Relaxed structures: K2TaNbO6

In K2TaNbO6 at 10 GPa, every Nb atom was replaced by V, Sb or Bi. Each began in the structure of K2TaNbO6, and the atoms and the lattice relaxed at 10 GPa within its symmetry.

K2TaVO6 (P4/mmm), at 10 GPa, relaxed in PBE (GPAW):
{"group": "P4/mmm", "cell": {"a": 3.892, "c": 7.711}, "sites": [["K", "2h", 0.5, 0.5, 0.2613], ["O", "2e", 0, 0.5, 0.5], ["O", "2f", 0, 0.5, 0], ["O", "2g", 0, 0, 0.2588], ["Ta", "1a", 0, 0, 0], ["V", "1b", 0, 0, 0.5]]}

K2TaSbO6 (P4/mmm), at 10 GPa, relaxed in PBE (GPAW):
{"group": "P4/mmm", "cell": {"a": 3.953, "c": 7.868}, "sites": [["K", "2h", 0.5, 0.5, 0.251], ["O", "2e", 0, 0.5, 0.5], ["O", "2f", 0, 0.5, 0], ["O", "2g", 0, 0, 0.2509], ["Sb", "1b", 0, 0, 0.5], ["Ta", "1a", 0, 0, 0]]}

K2TaBiO6 (P4/mmm), at 10 GPa, relaxed in PBE (GPAW):
{"group": "P4/mmm", "cell": {"a": 4.039, "c": 8.08}, "sites": [["Bi", "1b", 0, 0, 0.5], ["K", "2h", 0.5, 0.5, 0.2456], ["O", "2e", 0, 0.5, 0.5], ["O", "2f", 0, 0.5, 0], ["O", "2g", 0, 0, 0.2414], ["Ta", "1a", 0, 0, 0]]}
